Relaxed structures: Mo4S4Se3Te

In Mo4S4Se3Te, every Mo atom was replaced by Ti, Re or Pt. Each began in the structure of Mo4S4Se3Te, and the atoms and the lattice relaxed within its symmetry.

Mo4S4Se3Te (P3m1), relaxed in PBE+D3(BJ) (VASP):
{"group": "P3m1", "cell": {"a": 3.236, "c": 25.051}, "sites": [["Mo", "1a", 0, 0, 0.3815], ["Mo", "1a", 0, 0, 0.8669], ["Mo", "1c", "2/3", "1/3", 0.1271], ["Mo", "1c", "2/3", "1/3", 0.6281], ["S", "1a", 0, 0, 0.5667], ["S", "1a", 0, 0, 0.6895], ["S", "1c", "2/3", "1/3", 0.8055], ["S", "1c", "2/3", "1/3", 0.9283], ["Se", "1a", 0, 0, 0.194], ["Se", "1c", "2/3", "1/3", 0.3139], ["Se", "1c", "2/3", "1/3", 0.4489], ["Te", "1a", 0, 0, 0.0496]]}

Ti4S4Se3Te (P3m1), relaxed in PBE+D3(BJ) (VASP):
{"group": "P3m1", "cell": {"a": 3.387, "c": 24.204}, "sites": [["S", "1a", 0, 0, 0.5681], ["S", "1a", 0, 0, 0.6899], ["S", "1c", "2/3", "1/3", 0.8027], ["S", "1c", "2/3", "1/3", 0.9246], ["Se", "1a", 0, 0, 0.1945], ["Se", "1c", "2/3", "1/3", 0.3162], ["Se", "1c", "2/3", "1/3", 0.4507], ["Te", "1a", 0, 0, 0.0473], ["Ti", "1a", 0, 0, 0.3837], ["Ti", "1a", 0, 0, 0.8629], ["Ti", "1c", "2/3", "1/3", 0.1301], ["Ti", "1c", "2/3", "1/3", 0.6292]]}

Pt4S4Se3Te (P3m1), held on the lattice of Mo4S4Se3Te, relaxed in PBE+D3(BJ) (VASP):
{"group": "P3m1", "cell": {"a": 3.236, "c": 25.049}, "sites": [["Pt", "1a", 0, 0, 0.3966], ["Pt", "1a", 0, 0, 0.8459], ["Pt", "1c", "2/3", "1/3", 0.1346], ["Pt", "1c", "2/3", "1/3", 0.6267], ["S", "1a", 0, 0, 0.5649], ["S", "1a", 0, 0, 0.6894], ["S", "1c", "2/3", "1/3", 0.788], ["S", "1c", "2/3", "1/3", 0.9125], ["Se", "1a", 0, 0, 0.2034], ["Se", "1c", "2/3", "1/3", 0.3237], ["Se", "1c", "2/3", "1/3", 0.4648], ["Te", "1a", 0, 0, 0.0494]]}
